TaNb3O8 (Pmmm)

The starting structure is that of NbO2 (P4_2/mnm), with 1/4 of the Nb replaced by Ta in one ordered arrangement.

Method
We optimised the atoms and lattice with plane-wave PBE in VASP, keeping the symmetry. For comparison we relaxed it with the machine-learned potential SevenNet-0.

Computing times, on virtual CPUs of a shared server
Method | k-points | One run
PBE (VASP) | 11×5×5 | 3.6 min on 2 CPUs
revTPSS (VASP) | 11×5×5 | 4.9 min on 6 CPUs
SevenNet-0 | n/a | under 1 s on 1 CPU
One run is the wall time to compute the 12-atom cell from scratch, at fixed geometry with those k-points, plus any analysis of its bands, orbitals and charges, which differs between methods.

A machine-learned potential finds that this structure, once disturbed, distorts and gains at least 10 meV per atom. The density of states is a broadened average over interpolated bands, and can be 20% or more from the value at the Fermi level itself.

Structure
The crystal is orthorhombic (Pmmm). Its primitive cell in fractional coordinates:
a, b, c = 2.915, 7.026, 7.021 Å; α, β, γ = 90°, 90°, 90°
O 0 0 0.292
O 0.5 0.2862 0.5
O 0 0 0.708
O 0.5 0.7138 0.5
O 0 0.5 0.7878
O 0.5 0.789 0
O 0 0.5 0.2122
O 0.5 0.211 0
Nb 0 0 0
Nb 0.5 0.5 0
Nb 0 0.5 0.5
Ta 0.5 0 0.5

Properties
Method | Formation energy (eV/atom) | Volume per atom (Å³) | Bulk modulus (GPa) | Density of states within 0.4 eV of E_F (states/eV per atom)
PBE | −2.567 | 11.98 | n/a | 0.46
SevenNet-0 | −2.504 | 12.18 | 220 | n/a

It has no band gap in PBE, and the states at the Fermi level are mainly Nb d.

Stability
At 0 K, SevenNet-0 finds it unstable, with imaginary vibration in a supercell of 48 atoms (down to 72i cm⁻¹).